Relaxed structures: CoF2

In CoF2, every Co atom was replaced by Mg, Fe, Ni or Zn. Each began in the structure of CoF2, and the atoms and the lattice relaxed within its symmetry.

CoF2 (P42/mnm), spin-polarized, relaxed in PBEsol (Quantum ESPRESSO):
{"group": "P4_2/mnm", "cell": {"a": 4.644, "c": 3.153}, "sites": [["Co", "2a", 0, 0, 0], ["F", "4f", 0.1976, 0.8024, 0.5]]}

CoF2 (P42/mnm), spin-polarized, relaxed in PBE+U (VASP):
{"group": "P4_2/mnm", "cell": {"a": 4.751, "c": 3.203}, "sites": [["Co", "2a", 0, 0, 0], ["F", "4f", 0.196, 0.804, 0.5]]}

FeF2 (P42/mnm), spin-polarized, relaxed in PBEsol (Quantum ESPRESSO):
{"group": "P4_2/mnm", "cell": {"a": 4.633, "c": 3.304}, "sites": [["F", "4f", 0.1993, 0.8007, 0.5], ["Fe", "2a", 0, 0, 0]]}

FeF2 (P42/mnm), spin-polarized, relaxed in PBE+U (VASP):
{"group": "P4_2/mnm", "cell": {"a": 4.779, "c": 3.318}, "sites": [["F", "4f", 0.2005, 0.7995, 0.5], ["Fe", "2a", 0, 0, 0]]}

NiF2 (P42/mnm), spin-polarized, relaxed in PBE+U (VASP):
{"group": "P4_2/mnm", "cell": {"a": 4.696, "c": 3.083}, "sites": [["F", "4f", 0.1965, 0.8035, 0.5], ["Ni", "2a", 0, 0, 0]]}

MgF2 (P42/mnm), held on the lattice of CoF2, relaxed in PBEsol (Quantum ESPRESSO):
{"group": "P4_2/mnm", "cell": {"a": 4.643, "c": 3.153}, "sites": [["F", "4f", 0.1956, 0.8044, 0.5], ["Mg", "2a", 0, 0, 0]]}

MgF2 (P42/mnm), held on the lattice of CoF2, relaxed in PBE+U (VASP):
{"group": "P4_2/mnm", "cell": {"a": 4.752, "c": 3.203}, "sites": [["F", "4f", 0.195, 0.805, 0.5], ["Mg", "2a", 0, 0, 0]]}

MgF2 (P42/mnm), held on the lattice of CoF2, relaxed in r2SCAN (VASP):
{"group": "P4_2/mnm", "cell": {"a": 4.661, "c": 3.181}, "sites": [["F", "4f", 0.1954, 0.8046, 0.5], ["Mg", "2a", 0, 0, 0]]}
